Relaxed structures: ScTaO4

A uniaxial stress strained ScTaO4 along [010]. Positive strain is tensile. Indices refer to the conventional cell of the ordered crystal (Cmc21). The atoms and the rest of the lattice relaxed, so that the only stress is the imposed one.

ScTaO4 (Cmc21), -1.5% uniaxial strain along [010], relaxed in r2SCAN (VASP):
{"group": "Cmc2_1", "cell": {"a": 3.753, "b": 15.408, "c": 5.231}, "sites": [["O", "4a", 0, 0.1074, 0.8053], ["O", "4a", 0, 0.292, 0.4393], ["O", "4a", 0, 0.3314, 0.9331], ["O", "4a", 0, 0.4836, 0.5435], ["Sc", "4a", 0, 0.2086, 0.1264], ["Ta", "4a", 0, 0.4129, 0.219]]}

ScTaO4 (Cmc21), -1.5% uniaxial strain along [010], relaxed in PBEsol (GPAW):
{"group": "Cmc2_1", "cell": {"a": 3.738, "b": 15.473, "c": 5.206}, "sites": [["O", "4a", 0, 0.1084, 0.8124], ["O", "4a", 0, 0.2915, 0.4398], ["O", "4a", 0, 0.3304, 0.9331], ["O", "4a", 0, 0.4866, 0.5365], ["Sc", "4a", 0, 0.2103, 0.1239], ["Ta", "4a", 0, 0.4119, 0.2209]]}

ScTaO4 (Cmc21), +1.5% uniaxial strain along [010], relaxed in r2SCAN (VASP):
{"group": "Cmc2_1", "cell": {"a": 3.712, "b": 15.878, "c": 5.207}, "sites": [["O", "4a", 0, 0.1076, 0.8173], ["O", "4a", 0, 0.2926, 0.4418], ["O", "4a", 0, 0.3302, 0.9358], ["O", "4a", 0, 0.4922, 0.5202], ["Sc", "4a", 0, 0.2103, 0.133], ["Ta", "4a", 0, 0.4121, 0.2185]]}

ScTaO4 (Cmc21), +1.5% uniaxial strain along [010], relaxed in PBEsol (GPAW):
{"group": "Cmc2_1", "cell": {"a": 3.69, "b": 15.944, "c": 5.176}, "sites": [["O", "4a", 0, 0.1076, 0.8278], ["O", "4a", 0, 0.2928, 0.4434], ["O", "4a", 0, 0.3281, 0.9377], ["O", "4a", 0, 0.4977, 0.5027], ["Sc", "4a", 0, 0.2116, 0.1341], ["Ta", "4a", 0, 0.4111, 0.2209]]}

ScTaO4 (Cmc21), +3% uniaxial strain along [010], relaxed in r2SCAN (VASP):
{"group": "Cmc2_1", "cell": {"a": 3.687, "b": 16.112, "c": 5.191}, "sites": [["O", "4a", 0, 0.107, 0.8246], ["O", "4a", 0, 0.2929, 0.4432], ["O", "4a", 0, 0.3294, 0.9383], ["O", "4a", 0, 0.4971, 0.5051], ["Sc", "4a", 0, 0.2109, 0.1375], ["Ta", "4a", 0, 0.412, 0.2179]]}

ScTaO4 (Cmc21), +3% uniaxial strain along [010], relaxed in PBEsol (GPAW):
{"group": "Cmc2_1", "cell": {"a": 3.659, "b": 16.18, "c": 5.152}, "sites": [["O", "4a", 0, 0.1063, 0.8353], ["O", "4a", 0, 0.2935, 0.4449], ["O", "4a", 0, 0.327, 0.9406], ["O", "4a", 0, 0.4973, 0.986], ["Sc", "4a", 0, 0.212, 0.1402], ["Ta", "4a", 0, 0.4113, 0.2196]]}

ScTaO4 (Cmc21), +3% uniaxial strain along [010], other dimensions held, relaxed in r2SCAN (VASP):
{"group": "Cmc2_1", "cell": {"a": 3.734, "b": 16.112, "c": 5.219}, "sites": [["O", "4a", 0, 0.107, 0.8199], ["O", "4a", 0, 0.293, 0.4431], ["O", "4a", 0, 0.3294, 0.9412], ["O", "4a", 0, 0.4963, 0.5096], ["Sc", "4a", 0, 0.212, 0.1327], ["Ta", "4a", 0, 0.4121, 0.22]]}

ScTaO4 (Cmc21), +3% uniaxial strain along [010], other dimensions held, relaxed in PBEsol (GPAW):
{"group": "Cmc2_1", "cell": {"a": 3.716, "b": 16.18, "c": 5.194}, "sites": [["O", "4a", 0, 0.1071, 0.8276], ["O", "4a", 0, 0.293, 0.4438], ["O", "4a", 0, 0.328, 0.9428], ["O", "4a", 0, 0.4999, 0.4985], ["Sc", "4a", 0, 0.2133, 0.1321], ["Ta", "4a", 0, 0.4115, 0.2218]]}
